Relaxed structures from a DFT study of vanadium (V, which isn't a vacancy) on In's site in In2O3 (Ia-3)

They can include metastable forms and reference structures, such as a clean host or a free molecule. Learned potentials proposed many of the starting structures, and made any amorphous part.

A periodic cell (In31O48V, net moment 2 μB), relaxed in HSE06:
80
Lattice="0 0 -10.1568 0 10.1568 0 10.1568 0 0" pbc="T T T"
In 0.027 0.008 -10.139
In 5.063 0.001 -10.134
In 2.536 2.859 -10.134
In 2.555 7.982 -10.134
O 6.489 3.729 -9.181
O 1.423 6.436 -9.183
O 8.762 8.817 -9.186
O 3.574 1.266 -9.083
O 9.188 1.423 -8.816
O 0.968 3.662 -8.816
O 6.04 6.506 -8.824
O 4.079 8.79 -8.783
O 6.418 0.975 -8.733
O 3.733 4.085 -8.73
O 8.812 6.056 -8.735
O 1.412 9.231 -8.68
In 0.02 7.632 -7.962
In 5.061 2.517 -7.944
In 7.966 -0.001 -7.62
In 2.194 5.078 -7.62
In 7.269 5.077 -7.62
V 2.864 10.154 -7.618
In 0.021 2.523 -7.278
In 5.062 7.637 -7.297
O 1.413 0.924 -6.558
O 4.079 1.365 -6.456
O 8.812 4.098 -6.506
O 3.733 6.072 -6.51
O 6.417 9.18 -6.506
O 6.039 3.648 -6.416
O 0.968 6.493 -6.423
O 9.187 8.732 -6.423
O 3.568 8.894 -6.162
O 8.762 1.338 -6.054
O 1.423 3.72 -6.056
O 6.49 6.425 -6.059
In 2.555 2.174 -5.106
In 7.621 2.878 -5.083
In 5.076 5.085 -5.079
In 10.155 5.073 -5.081
In 2.536 7.296 -5.106
In 7.615 7.957 -5.079
In 0.026 10.147 -5.1
In 5.064 10.155 -5.105
O 6.501 1.339 -4.116
O 3.653 3.735 -4.113
O 8.73 6.417 -4.109
O 1.431 8.811 -4.102
O 0.978 1.416 -3.756
O 4.096 6.518 -3.751
O 3.741 0.966 -3.664
O 9.185 3.652 -3.739
O 6.416 4.106 -3.656
O 1.339 6.052 -3.664
O 6.035 8.738 -3.748
O 8.818 9.185 -3.663
In 5.076 2.537 -2.886
In 0.002 7.619 -2.879
In 2.203 -0.001 -2.541
In 7.274 -0.001 -2.541
In 2.873 5.078 -2.542
In 7.958 5.078 -2.542
In 0.002 2.536 -2.204
In 5.075 7.619 -2.197
O 8.819 0.971 -1.42
O 1.34 4.103 -1.419
O 6.417 6.049 -1.427
O 3.741 9.19 -1.419
O 6.036 1.417 -1.335
O 4.096 3.638 -1.333
O 9.186 6.503 -1.344
O 0.978 8.739 -1.327
O 1.432 1.344 -0.981
O 8.73 3.738 -0.974
O 3.654 6.421 -0.97
O 6.501 8.816 -0.967
In 7.616 2.197 -0.003
In 5.076 5.07 -0.004
In 10.155 5.082 -0.002
In 7.621 7.277 -0.001

A periodic cell (In31O48V, charge +1, net moment 1 μB), relaxed in HSE06:
80
Lattice="0 0 -10.1568 0 10.1568 0 10.1568 0 0" pbc="T T T"
In 0.023 0.017 -10.152
In 2.51 2.865 -10.132
In 2.57 7.973 -10.145
In 5.088 10.129 -10.136
O 6.487 3.722 -9.173
O 1.424 6.459 -9.177
O 8.792 8.817 -9.184
O 3.436 1.17 -8.97
O 9.184 1.42 -8.819
O 0.963 3.679 -8.818
O 6.042 6.496 -8.838
O 4.093 8.793 -8.784
O 6.393 0.975 -8.732
O 3.731 4.037 -8.726
O 8.812 6.058 -8.736
O 1.478 9.272 -8.641
In 0.01 7.616 -7.952
In 5.082 2.527 -7.917
V 2.832 0.001 -7.624
In 7.969 0 -7.622
In 2.199 5.077 -7.622
In 7.274 5.079 -7.621
In 0.01 2.54 -7.292
In 5.08 7.63 -7.325
O 1.481 0.881 -6.602
O 4.092 1.363 -6.462
O 8.812 4.099 -6.507
O 3.731 6.115 -6.518
O 6.395 9.181 -6.512
O 6.043 3.66 -6.404
O 0.963 6.476 -6.425
O 9.185 8.736 -6.424
O 3.442 8.982 -6.272
O 8.793 1.34 -6.059
O 1.423 3.696 -6.067
O 6.487 6.434 -6.069
In 5.086 0.025 -5.109
In 2.57 2.183 -5.099
In 7.631 2.885 -5.078
In 5.082 5.101 -5.072
In 10.153 5.066 -5.077
In 2.511 7.291 -5.112
In 7.614 7.953 -5.075
In 0.024 10.138 -5.091
O 6.515 1.347 -4.114
O 3.66 3.745 -4.112
O 8.731 6.417 -4.111
O 1.44 8.811 -4.101
O 0.988 1.411 -3.775
O 4.084 6.538 -3.766
O 6.024 8.748 -3.762
O 3.752 0.962 -3.678
O 9.189 3.651 -3.741
O 6.417 4.109 -3.654
O 1.336 6.051 -3.667
O 8.819 9.18 -3.662
In 5.083 2.542 -2.881
In 0.003 7.616 -2.874
In 2.216 -0.001 -2.543
In 7.277 -0.001 -2.544
In 2.87 5.078 -2.544
In 7.96 5.078 -2.543
In 0.003 2.539 -2.213
In 5.083 7.613 -2.206
O 8.819 0.976 -1.425
O 1.336 4.105 -1.42
O 6.417 6.046 -1.432
O 3.752 9.194 -1.41
O 6.024 1.407 -1.325
O 4.084 3.617 -1.321
O 9.189 6.505 -1.346
O 0.988 8.744 -1.312
O 1.44 1.345 -0.985
O 8.731 3.739 -0.976
O 3.661 6.411 -0.975
O 6.516 8.808 -0.973
In 7.614 2.203 -0.011
In 5.082 5.055 -0.015
In 10.153 5.09 -0.01
In 7.631 7.271 -0.008

A periodic cell (In31O48V, charge +2), relaxed in DD-RSH-CAM:
80
Lattice="0 0 -10.1568 0 10.1568 0 10.1568 0 0" pbc="T T T"
In 2.485 2.901 -10.141
In 5.128 10.077 -10.134
O 6.468 3.708 -9.165
O 1.405 6.51 -9.16
O 8.842 8.809 -9.171
O 3.405 1.111 -8.843
O 9.184 1.413 -8.823
O 0.949 3.721 -8.819
O 6.047 6.473 -8.84
O 4.109 8.743 -8.843
O 6.391 0.97 -8.735
O 3.709 4.002 -8.729
O 8.79 6.043 -8.748
O 1.553 9.313 -8.562
In 5.084 2.523 -7.887
In 10.112 7.553 -7.924
V 2.737 0 -7.619
In 7.98 -0.001 -7.62
In 2.198 5.078 -7.62
In 7.248 5.078 -7.62
In 5.084 7.631 -7.353
In 10.111 2.603 -7.315
O 1.554 0.842 -6.677
O 8.79 4.113 -6.492
O 3.71 6.153 -6.511
O 6.391 9.184 -6.505
O 4.109 1.411 -6.398
O 6.046 3.681 -6.4
O 0.949 6.434 -6.421
O 9.184 8.742 -6.417
O 3.405 9.045 -6.397
O 8.843 1.347 -6.069
O 1.406 3.646 -6.08
O 6.468 6.447 -6.075
In 5.128 0.079 -5.106
In 2.599 2.211 -5.068
In 7.632 2.898 -5.07
In 5.089 5.113 -5.064
In 10.146 5.054 -5.061
In 2.485 7.255 -5.099
In 7.598 7.947 -5.068
In 10.14 10.127 -5.039
O 6.537 1.366 -4.103
O 3.678 3.76 -4.095
O 8.734 6.419 -4.103
O 1.438 8.796 -4.109
O 1.008 1.39 -3.789
O 4.08 6.538 -3.767
O 6.025 8.769 -3.76
O 3.762 0.972 -3.67
O 9.193 3.65 -3.737
O 6.425 4.112 -3.655
O 1.336 6.043 -3.667
O 8.812 9.165 -3.648
In 5.093 2.55 -2.868
In 0.004 7.609 -2.869
In 2.235 -0.001 -2.542
In 7.272 -0.001 -2.542
In 2.878 5.078 -2.542
In 7.96 5.078 -2.541
In 0.004 2.546 -2.215
In 5.093 7.605 -2.215
O 8.812 0.991 -1.435
O 1.336 4.112 -1.416
O 6.425 6.044 -1.428
O 3.762 9.184 -1.414
O 6.025 1.386 -1.322
O 4.08 3.617 -1.317
O 9.193 6.506 -1.347
O 1.008 8.765 -1.294
O 1.438 1.359 -0.974
O 8.734 3.736 -0.979
O 3.678 6.395 -0.988
O 6.537 8.789 -0.98
In 10.14 0.028 -0.043
In 7.598 2.208 -0.015
In 5.088 5.042 -0.019
In 10.146 5.101 -0.022
In 7.632 7.257 -0.013
In 2.599 7.945 -0.015

A periodic cell (In31O48V, net moment 2 μB), relaxed in DD-RSH-CAM:
80
Lattice="0 0 -10.1568 0 10.1568 0 10.1568 0 0" pbc="T T T"
In 0.026 0.007 -10.14
In 5.064 -0.001 -10.135
In 2.535 2.862 -10.135
In 2.554 7.983 -10.135
O 6.483 3.726 -9.179
O 1.417 6.44 -9.181
O 8.768 8.813 -9.184
O 3.584 1.274 -9.086
O 9.187 1.416 -8.812
O 0.97 3.669 -8.813
O 6.042 6.5 -8.82
O 4.079 8.792 -8.782
O 6.422 0.976 -8.739
O 3.728 4.083 -8.737
O 8.807 6.057 -8.742
O 1.415 9.226 -8.688
In 0.019 7.63 -7.963
In 5.062 2.518 -7.945
In 2.192 5.078 -7.62
In 7.268 5.077 -7.62
V 2.869 10.155 -7.618
In 7.969 10.156 -7.62
In 0.02 2.524 -7.277
In 5.062 7.636 -7.296
O 1.415 0.928 -6.55
O 4.079 1.363 -6.457
O 8.807 4.098 -6.498
O 3.729 6.074 -6.503
O 6.42 9.178 -6.5
O 6.041 3.654 -6.42
O 0.971 6.486 -6.427
O 9.186 8.739 -6.427
O 3.578 8.886 -6.159
O 8.768 1.342 -6.056
O 1.417 3.715 -6.059
O 6.484 6.429 -6.061
In 5.065 0 -5.104
In 2.554 2.173 -5.105
In 7.621 2.88 -5.082
In 5.076 5.085 -5.08
In 10.155 5.074 -5.081
In 2.535 7.293 -5.104
In 7.615 7.959 -5.08
In 0.025 10.148 -5.099
O 6.496 1.344 -4.114
O 3.66 3.731 -4.111
O 8.736 6.422 -4.107
O 1.424 8.807 -4.1
O 0.979 1.41 -3.751
O 3.737 0.968 -3.67
O 9.183 3.659 -3.734
O 6.42 4.104 -3.662
O 1.342 6.053 -3.669
O 4.094 6.511 -3.747
O 6.037 8.745 -3.744
O 8.813 9.182 -3.668
In 5.076 2.537 -2.887
In 0.002 7.619 -2.881
In 2.201 -0.001 -2.541
In 7.272 -0.001 -2.541
In 2.874 5.078 -2.542
In 7.959 5.077 -2.542
In 0.002 2.536 -2.202
In 5.075 7.619 -2.196
O 8.814 0.974 -1.414
O 1.343 4.102 -1.414
O 6.421 6.051 -1.421
O 3.737 9.188 -1.413
O 6.038 1.411 -1.339
O 4.095 3.646 -1.338
O 9.184 6.497 -1.349
O 0.979 8.745 -1.331
O 1.425 1.348 -0.983
O 8.736 3.734 -0.976
O 3.661 6.425 -0.972
O 6.495 8.811 -0.969
In 7.616 2.195 -0.002
In 5.076 5.071 -0.004
In 10.155 5.081 -0.003
In 7.622 7.275 -0.002

A periodic cell (In31O48V, charge +1, net moment 1 μB), relaxed in DD-RSH-CAM:
80
Lattice="0 0 -10.1568 0 10.1568 0 10.1568 0 0" pbc="T T T"
In 0.024 0.019 -10.152
In 2.505 2.869 -10.133
In 2.569 7.976 -10.145
In 5.089 10.126 -10.139
O 6.481 3.719 -9.172
O 1.418 6.465 -9.175
O 8.801 8.813 -9.182
O 3.442 1.173 -8.966
O 9.182 1.414 -8.815
O 0.963 3.686 -8.815
O 6.044 6.491 -8.833
O 4.094 8.798 -8.781
O 6.395 0.976 -8.738
O 3.725 4.036 -8.733
O 8.808 6.06 -8.742
O 1.49 9.275 -8.642
In 0.01 7.616 -7.951
In 5.081 2.529 -7.919
V 2.843 0.001 -7.624
In 7.972 -0.001 -7.622
In 2.195 5.077 -7.622
In 7.273 5.079 -7.621
In 0.009 2.541 -7.293
In 5.079 7.628 -7.323
O 1.493 0.879 -6.601
O 4.093 1.357 -6.466
O 8.808 4.097 -6.501
O 3.726 6.117 -6.512
O 6.397 9.18 -6.506
O 6.045 3.665 -6.409
O 0.964 6.469 -6.429
O 9.182 8.742 -6.428
O 3.449 8.979 -6.277
O 8.802 1.343 -6.062
O 1.417 3.689 -6.068
O 6.48 6.437 -6.07
In 5.088 0.028 -5.106
In 2.569 2.18 -5.099
In 7.632 2.887 -5.077
In 5.082 5.099 -5.073
In 10.152 5.066 -5.077
In 2.506 7.287 -5.112
In 7.614 7.954 -5.076
In 0.024 10.136 -5.092
O 6.51 1.353 -4.111
O 3.666 3.739 -4.11
O 8.736 6.421 -4.109
O 1.433 8.806 -4.098
O 0.989 1.404 -3.772
O 4.082 6.53 -3.763
O 6.027 8.754 -3.758
O 3.747 0.965 -3.684
O 9.187 3.657 -3.737
O 6.42 4.107 -3.66
O 1.339 6.05 -3.672
O 8.815 9.177 -3.668
In 5.083 2.543 -2.882
In 0.002 7.615 -2.875
In 2.214 -0.001 -2.543
In 7.276 -0.001 -2.544
In 2.87 5.078 -2.544
In 7.961 5.078 -2.543
In 0.002 2.54 -2.212
In 5.083 7.613 -2.206
O 8.815 0.979 -1.419
O 1.338 4.105 -1.415
O 6.421 6.048 -1.426
O 3.748 9.191 -1.404
O 6.027 1.401 -1.329
O 4.082 3.625 -1.324
O 9.187 6.499 -1.35
O 0.989 8.751 -1.315
O 1.433 1.35 -0.988
O 8.736 3.735 -0.978
O 3.666 6.416 -0.977
O 6.51 8.802 -0.976
In 7.614 2.202 -0.011
In 5.082 5.056 -0.014
In 10.152 5.09 -0.009
In 7.632 7.269 -0.009
